Monoclinic Cs4RuO4 from first principles

The starting structure is a calculated one, made by putting other elements into a structure from the Materials Project or the Crystallography Open Database and relaxing it with the learned potential PET-OMat.

How was it computed?
HSE06: hybrid DFT (our DFT code), gave the structure
r2SCAN: meta-GGA DFT (our DFT code), relaxed for itself
MACE-MPA-0: machine-learned potential, relaxed for itself

Computing times, on virtual CPUs of a shared AMD EPYC server
Method | k-points | One run
HSE06 (our DFT code) | 5×5×4 | 89 s on 4 CPUs
r2SCAN (our DFT code) | 5×5×4 | 1.8 min on 1 CPU
r2SCAN+rVV10 (our DFT code) | 5×5×4 | 76 s on 4 CPUs
HISS (our DFT code) | 3×3×3 | 54 s on 2 CPUs
MACE-MPA-0 | n/a | under 1 s on 1 CPU
One run is the wall time to compute the 9-atom cell from scratch, at fixed geometry with those k-points, plus any analysis of its bands, orbitals and charges, which differs between methods.

Bulk Cs4RuO4 was computed with parallel spins. At its relaxed geometry under PBEsol, the lower of two antiparallel starts ends within 15 meV per magnetic atom, so the true order is left open.

Where are the atoms?
{"space_group": "C2/m (No. 12)", "abc_angstrom": [10.532, 6.691, 6.821], "angles": [90, 109.9, 90], "sites": [["O", "8j", 0.1011, 0.1987, 0.1819], ["Ru", "2a", 0, 0, 0], ["Cs", "4i", 0.1894, 0, 0.5742], ["Cs", "4i", 0.3815, 0, 0.1421]]}

What does the calculation predict?
Property | HSE06 | r2SCAN | MACE-MPA-0
Band gap (eV) | 1.91 | 0.60 | n/a
Formation energy (eV/atom) | −1.174 | −1.362 | −1.292
Spin moment per atom (μB) | 0.22 | 0.22 | n/a
Volume per atom (Å³) | 25.11 | 24.65 | 25.67
Bulk modulus (GPa) | n/a | n/a | 24
Harmonic-mean electron mass (m_e) | n/a | 3.794 | n/a

The hybrid HISS in our DFT code disagrees on the band gap, giving 2.70 eV. Local-orbital LDA in the program SIESTA disagrees on the band gap, giving 0.10 eV. PBEsol+DMFT in the program w2dynamics has no result, as its self-consistent loop didn't settle.

What is known of its stability?
At 0 K, PBEsol in our DFT code finds no imaginary vibration at the zone centre.